Relaxed structures: Ti2CN

One point defect at a time was put into Ti2CN: C vacancy (site 1 of 2); N-on-C antisite (site 1 of 2). The perfect cell has 24 atoms. Its lattice was held, and the atoms relaxed.

A neutral C vacancy (site 1 of 2) in Ti2CN (P-1), 24-atom cell, relaxed in r2SCAN:
23
Lattice="1.7438 3.0257 -4.9411 -1.7438 3.0257 4.9411 7.8527 -1.5129 0.002" pbc="T T T"
Ti 5.195 2.976 -3.758
Ti 7.841 1.515 -3.703
C 6.106 1.513 -2.482
C 3.503 3.033 -2.461
Ti 4.38 1.513 -1.25
Ti 7.009 0.042 -1.193
Ti 1.753 3.015 -1.24
Ti 7.002 2.982 -1.197
Ti 4.297 4.541 -1.196
N 5.242 0.007 0.022
N 2.622 1.51 -0.003
C 7.827 1.511 -0.007
N 5.243 3.017 0.023
N 2.644 4.54 -0.003
Ti 6.169 1.51 1.203
Ti 3.459 3.08 1.185
Ti 0.896 1.507 1.255
Ti 0.869 4.545 1.257
N 6.966 0.01 2.471
C 1.768 3.014 2.485
N 6.969 3.019 2.474
Ti -0.019 3.035 3.697
C 6.097 1.515 4.929

A neutral C vacancy (site 1 of 2) in Ti2CN (P-1), 24-atom cell, relaxed in PBEsol:
23
Lattice="1.7311 3.0042 -4.9057 -1.7311 3.0042 4.9057 7.7963 -1.5021 0.0022" pbc="T T T"
Ti 7.785 1.504 -3.675
Ti 5.156 2.955 -3.735
C 6.061 1.502 -2.463
C 3.479 3.011 -2.444
Ti 6.957 0.04 -1.188
Ti 4.348 1.502 -1.231
Ti 1.739 2.995 -1.232
Ti 6.951 2.962 -1.191
Ti 4.267 4.508 -1.181
N 5.205 0.007 0.019
N 2.603 1.5 -0.002
C 7.773 1.501 -0.006
N 5.206 2.996 0.02
N 2.621 4.507 -0.003
Ti 0.89 1.497 1.246
Ti 6.125 1.5 1.196
Ti 3.433 3.056 1.172
Ti 0.864 4.512 1.247
N 6.916 0.009 2.454
C 1.756 2.993 2.467
N 6.919 2.998 2.456
Ti -0.018 3.013 3.669
C 6.054 1.504 4.895

A neutral N-on-C antisite (site 1 of 2) in Ti2CN (P-1), 24-atom cell, relaxed in r2SCAN:
24
Lattice="1.7438 3.0257 -4.9411 -1.7438 3.0257 4.9411 7.8527 -1.5129 0.002" pbc="T T T"
Ti 7.854 1.513 -3.7
Ti 5.228 3.019 -3.695
C 6.1 1.513 -2.48
C 3.5 3.029 -2.459
Ti 6.985 0.004 -1.229
Ti 4.36 1.513 -1.238
Ti 1.743 3.026 -1.238
Ti 6.983 3.022 -1.23
N 5.243 0 0.016
N 2.615 1.513 -0.006
C 7.841 1.513 -0.003
N 5.243 3.025 0.016
N 2.627 4.538 -0.006
Ti 0.873 1.513 1.232
Ti 6.131 1.513 1.234
Ti 3.487 3.032 1.247
Ti 0.873 4.538 1.234
N 6.973 0.004 2.472
N 4.354 1.513 2.457
C 1.758 3.022 2.483
N 6.975 3.021 2.472
Ti 2.6 1.512 3.695
Ti -0.002 3.025 3.7
C 6.106 1.513 4.937

A neutral N-on-C antisite (site 1 of 2) in Ti2CN (P-1), 24-atom cell, relaxed in PBEsol:
24
Lattice="1.7311 3.0042 -4.9057 -1.7311 3.0042 4.9057 7.7963 -1.5021 0.0022" pbc="T T T"
Ti 7.798 1.502 -3.672
Ti 5.192 3 -3.675
C 6.056 1.502 -2.461
C 3.473 3.007 -2.443
Ti 6.933 0.001 -1.224
Ti 4.329 1.503 -1.223
Ti 1.73 3.005 -1.23
Ti 6.931 3.003 -1.225
N 5.206 0 0.014
N 2.595 1.503 -0.005
C 7.786 1.502 -0.003
N 5.205 3.004 0.014
N 2.606 4.506 -0.005
Ti 0.866 1.503 1.225
Ti 6.082 1.502 1.23
Ti 3.463 3.008 1.231
Ti 0.868 4.505 1.226
N 4.323 1.502 2.441
N 6.925 0.004 2.454
C 1.745 3.001 2.464
N 6.926 3.001 2.455
Ti 2.588 1.502 3.676
Ti -0.001 3.003 3.673
C 6.063 1.502 4.903
